SrCu2SnSb2 (P-3m1)

The starting structure is a calculated one from the Open Quantum Materials Database.

Our DFT code relaxed the cell in r2SCAN, with our DFT code's soft PAW datasets, plane waves to 500 eV, Gaussian smearing of 0.1 eV. A copy was also relaxed with the hybrid HSE06 (our DFT code), PBEsol (our DFT code) and the machine-learned potential PET-MAD-S 1.6.

Computing times, on virtual CPUs of a shared AMD EPYC server
Method | k-points | One run
r2SCAN (our DFT code) | 11×11×5 | 65 s on 1 CPU
r2SCAN (VASP) | 11×11×5 | not given
PBEsol (our DFT code) | 11×11×5 | 65 s on 1 CPU
r2SCAN+SOC (our DFT code) | 11×11×5 | 1.9 min on 2 CPUs
MS-PBEl (VASP) | 11×11×5 | not given
HSE06 (our DFT code) | 9×9×4 | 1.8 min on 6 CPUs
PET-MAD-S 1.6 | n/a | under 1 s on 1 CPU
One run is the wall time to compute the 6-atom cell from scratch, at fixed geometry with those k-points, plus any analysis of its bands, orbitals and charges, which differs between methods.

HSE06 tends to make a metal's bands too wide and its moments too large, so a GGA is often nearer to measurement. The density of states is a broadened average over interpolated bands, and can be 20% or more from the value at the Fermi level itself.

data_SrCu2SnSb2
_symmetry_space_group_name_H-M 'P-3m1'
_symmetry_Int_Tables_number 164
_cell_length_a 4.473
_cell_length_b 4.473
_cell_length_c 8.6
_cell_angle_alpha 90
_cell_angle_beta 90
_cell_angle_gamma 120
loop_
_atom_site_label
_atom_site_fract_x
_atom_site_fract_y
_atom_site_fract_z
Cu1 0.3333 0.6667 0.2766
Sr1 0 0 0
Sn1 0 0 0.5
Sb1 0.6667 0.3333 0.2563

Property | r2SCAN | HSE06 | PBEsol | PET-MAD-S 1.6
Formation energy (eV/atom) | −0.305 | −0.358 | −0.283 | −0.292
Volume per atom (Å³) | 24.84 | 24.96 | 23.90 | 24.64
Bulk modulus (GPa) | 56 | 52 | 57 | 53
Density of states at E_F (states/eV per atom) | 0.15 | 0.07 | 0.18 | n/a
Shear modulus (GPa) | 25 | 27 | 24 | 25
Debye temperature from elasticity (K) | 225 | 231 | 220 | 225
Highest phonon at Γ (cm⁻¹) | n/a | n/a | 188 | 192

It has no band gap in r2SCAN. It has none in HSE06 either.

At 0 K, PBEsol finds no imaginary vibration at the zone centre, though PET-MAD-S 1.6 finds a vibration that is very soft or unstable.